Relaxed structures: BaSrPdAl

In BaSrPdAl, every Al atom was replaced by Mg, Si or Zn. Each began in the structure of BaSrPdAl, and the atoms and the lattice relaxed within its symmetry.

BaSrPdAl (R3m), relaxed in optB86b-vdW (VASP):
{"group": "R3m", "cell": {"a": 4.425, "c": 24.815}, "sites": [["Al", "3a", 0, 0, 0.5764], ["Ba", "3a", 0, 0, 0.0018], ["Pd", "3a", 0, 0, 0.2426], ["Sr", "3a", 0, 0, 0.8248]]}

BaSrPdAl (R3m), relaxed in r2SCAN+SOC (our DFT code):
{"group": "R3m", "cell": {"a": 4.436, "c": 25.946}, "sites": [["Al", "3a", 0, 0, 0.5764], ["Ba", "3a", 0, 0, 0.9993], ["Pd", "3a", 0, 0, 0.2426], ["Sr", "3a", 0, 0, 0.8273]]}

BaSrPdAl (R3m), relaxed in HSEsol (our DFT code):
{"group": "R3m", "cell": {"a": 4.445, "c": 25.124}, "sites": [["Al", "3a", 0, 0, 0.5763], ["Ba", "3a", 0, 0, 0.9985], ["Pd", "3a", 0, 0, 0.2429], ["Sr", "3a", 0, 0, 0.8279]]}

BaSrPdAl (R3m), relaxed in HSE06 (our DFT code):
{"group": "R3m", "cell": {"a": 4.491, "c": 25.512}, "sites": [["Al", "3a", 0, 0, 0.5764], ["Ba", "3a", 0, 0, 0.9983], ["Pd", "3a", 0, 0, 0.2428], ["Sr", "3a", 0, 0, 0.8282]]}

BaSrPdAl (R3m), relaxed in rev-vdW-DF2 (CP2K):
{"group": "R3m", "cell": {"a": 4.437, "c": 25.015}, "sites": [["Al", "3a", 0, 0, 0.4236], ["Ba", "3a", 0, 0, 0.9977], ["Pd", "3a", 0, 0, 0.7578], ["Sr", "3a", 0, 0, 0.1752]]}

BaSrPdMg (R3m), relaxed in r2SCAN (our DFT code):
{"group": "R3m", "cell": {"a": 4.623, "c": 24.996}, "sites": [["Ba", "3a", 0, 0, 0.002], ["Mg", "3a", 0, 0, 0.5763], ["Pd", "3a", 0, 0, 0.2419], ["Sr", "3a", 0, 0, 0.8253]]}

BaSrPdMg (R3m), relaxed in PBEsol (our DFT code):
{"group": "R3m", "cell": {"a": 4.577, "c": 24.144}, "sites": [["Ba", "3a", 0, 0, 0.0026], ["Mg", "3a", 0, 0, 0.5766], ["Pd", "3a", 0, 0, 0.242], ["Sr", "3a", 0, 0, 0.8244]]}

BaSrPdMg (R3m), relaxed in optB86b-vdW (VASP):
{"group": "R3m", "cell": {"a": 4.589, "c": 24.12}, "sites": [["Ba", "3a", 0, 0, 0.0042], ["Mg", "3a", 0, 0, 0.5766], ["Pd", "3a", 0, 0, 0.2416], ["Sr", "3a", 0, 0, 0.8231]]}

BaSrPdMg (R3m), relaxed in r2SCAN+SOC (our DFT code):
{"group": "R3m", "cell": {"a": 4.625, "c": 24.952}, "sites": [["Ba", "3a", 0, 0, 0.998], ["Mg", "3a", 0, 0, 0.4237], ["Pd", "3a", 0, 0, 0.7581], ["Sr", "3a", 0, 0, 0.1746]]}

BaSrPdMg (R3m), relaxed in HSE06 (our DFT code):
{"group": "R3m", "cell": {"a": 4.632, "c": 25.241}, "sites": [["Ba", "3a", 0, 0, 0.002], ["Mg", "3a", 0, 0, 0.5766], ["Pd", "3a", 0, 0, 0.2419], ["Sr", "3a", 0, 0, 0.8251]]}

BaSrPdSi (R3m), relaxed in PBEsol (our DFT code):
{"group": "R3m", "cell": {"a": 4.334, "c": 25.112}, "sites": [["Ba", "3a", 0, 0, 0.0059], ["Pd", "3a", 0, 0, 0.7572], ["Si", "3a", 0, 0, 0.4233], ["Sr", "3a", 0, 0, 0.168]]}

BaSrPdSi (R3m), relaxed in optB86b-vdW (VASP):
{"group": "R3m", "cell": {"a": 4.357, "c": 24.932}, "sites": [["Ba", "3a", 0, 0, 0.9961], ["Pd", "3a", 0, 0, 0.2427], ["Si", "3a", 0, 0, 0.5767], ["Sr", "3a", 0, 0, 0.8302]]}

BaSrPdSi (R3m), relaxed in r2SCAN+SOC (our DFT code):
{"group": "R3m", "cell": {"a": 4.379, "c": 25.809}, "sites": [["Ba", "3a", 0, 0, 0.0065], ["Pd", "3a", 0, 0, 0.7572], ["Si", "3a", 0, 0, 0.4236], ["Sr", "3a", 0, 0, 0.1671]]}

BaSrPdSi (R3m), relaxed in HSE06 (our DFT code):
{"group": "R3m", "cell": {"a": 4.385, "c": 25.845}, "sites": [["Ba", "3a", 0, 0, 0.0071], ["Pd", "3a", 0, 0, 0.7575], ["Si", "3a", 0, 0, 0.4232], ["Sr", "3a", 0, 0, 0.1666]]}

BaSrPdSi (R3m), relaxed in rev-vdW-DF2 (CP2K):
{"group": "R3m", "cell": {"a": 4.369, "c": 25.03}, "sites": [["Ba", "3a", 0, 0, 0.9969], ["Pd", "3a", 0, 0, 0.2423], ["Si", "3a", 0, 0, 0.5767], ["Sr", "3a", 0, 0, 0.8297]]}

BaSrPdZn (R3m), relaxed in PBEsol (our DFT code):
{"group": "R3m", "cell": {"a": 4.445, "c": 23.784}, "sites": [["Ba", "3a", 0, 0, 0.0014], ["Pd", "3a", 0, 0, 0.7572], ["Sr", "3a", 0, 0, 0.172], ["Zn", "3a", 0, 0, 0.4238]]}

BaSrPdZn (R3m), relaxed in optB86b-vdW (VASP):
{"group": "R3m", "cell": {"a": 4.483, "c": 23.628}, "sites": [["Ba", "3a", 0, 0, 0.9999], ["Pd", "3a", 0, 0, 0.7574], ["Sr", "3a", 0, 0, 0.1732], ["Zn", "3a", 0, 0, 0.4239]]}

BaSrPdZn (R3m), relaxed in r2SCAN+SOC (our DFT code):
{"group": "R3m", "cell": {"a": 4.495, "c": 24.429}, "sites": [["Ba", "3a", 0, 0, 0.9981], ["Pd", "3a", 0, 0, 0.2427], ["Sr", "3a", 0, 0, 0.8287], ["Zn", "3a", 0, 0, 0.576]]}

BaSrPdZn (R3m), relaxed in HSEsol (our DFT code):
{"group": "R3m", "cell": {"a": 4.458, "c": 24.303}, "sites": [["Ba", "3a", 0, 0, 0.9987], ["Pd", "3a", 0, 0, 0.2426], ["Sr", "3a", 0, 0, 0.828], ["Zn", "3a", 0, 0, 0.5763]]}

BaSrPdZn (R3m), relaxed in HSE06 (our DFT code):
{"group": "R3m", "cell": {"a": 4.523, "c": 24.625}, "sites": [["Ba", "3a", 0, 0, 0.9988], ["Pd", "3a", 0, 0, 0.2425], ["Sr", "3a", 0, 0, 0.828], ["Zn", "3a", 0, 0, 0.5763]]}

BaSrPdZn (R3m), relaxed in rev-vdW-DF2 (CP2K):
{"group": "R3m", "cell": {"a": 4.511, "c": 23.741}, "sites": [["Ba", "3a", 0, 0, 0.0006], ["Pd", "3a", 0, 0, 0.2422], ["Sr", "3a", 0, 0, 0.8268], ["Zn", "3a", 0, 0, 0.5761]]}

BaSrPdZn (R3m), held on the lattice of BaSrPdAl, relaxed in r2SCAN (our DFT code):
{"group": "R3m", "cell": {"a": 4.436, "c": 25.997}, "sites": [["Ba", "3a", 0, 0, 0.9954], ["Pd", "3a", 0, 0, 0.243], ["Sr", "3a", 0, 0, 0.8309], ["Zn", "3a", 0, 0, 0.5763]]}

BaSrPdZn (R3m), held on the lattice of BaSrPdAl, relaxed in PBEsol (our DFT code):
{"group": "R3m", "cell": {"a": 4.407, "c": 24.896}, "sites": [["Ba", "3a", 0, 0, 0.9965], ["Pd", "3a", 0, 0, 0.243], ["Sr", "3a", 0, 0, 0.8297], ["Zn", "3a", 0, 0, 0.5764]]}

BaSrPdZn (R3m), held on the lattice of BaSrPdAl, relaxed in optB86b-vdW (VASP):
{"group": "R3m", "cell": {"a": 4.424, "c": 24.803}, "sites": [["Ba", "3a", 0, 0, 0.9984], ["Pd", "3a", 0, 0, 0.2428], ["Sr", "3a", 0, 0, 0.828], ["Zn", "3a", 0, 0, 0.5764]]}

BaSrPdZn (R3m), held on the lattice of BaSrPdAl, relaxed in r2SCAN+SOC (our DFT code):
{"group": "R3m", "cell": {"a": 4.437, "c": 25.962}, "sites": [["Ba", "3a", 0, 0, 0.9955], ["Pd", "3a", 0, 0, 0.243], ["Sr", "3a", 0, 0, 0.8308], ["Zn", "3a", 0, 0, 0.5763]]}

BaSrPdZn (R3m), held on the lattice of BaSrPdAl, relaxed in HSE06 (our DFT code):
{"group": "R3m", "cell": {"a": 4.491, "c": 25.539}, "sites": [["Ba", "3a", 0, 0, 0.9973], ["Pd", "3a", 0, 0, 0.2427], ["Sr", "3a", 0, 0, 0.8291], ["Zn", "3a", 0, 0, 0.5765]]}

BaSrPdZn (R3m), held on the lattice of BaSrPdAl, relaxed in rev-vdW-DF2 (CP2K):
{"group": "R3m", "cell": {"a": 4.438, "c": 25.008}, "sites": [["Ba", "3a", 0, 0, 0.9989], ["Pd", "3a", 0, 0, 0.2422], ["Sr", "3a", 0, 0, 0.8278], ["Zn", "3a", 0, 0, 0.5766]]}
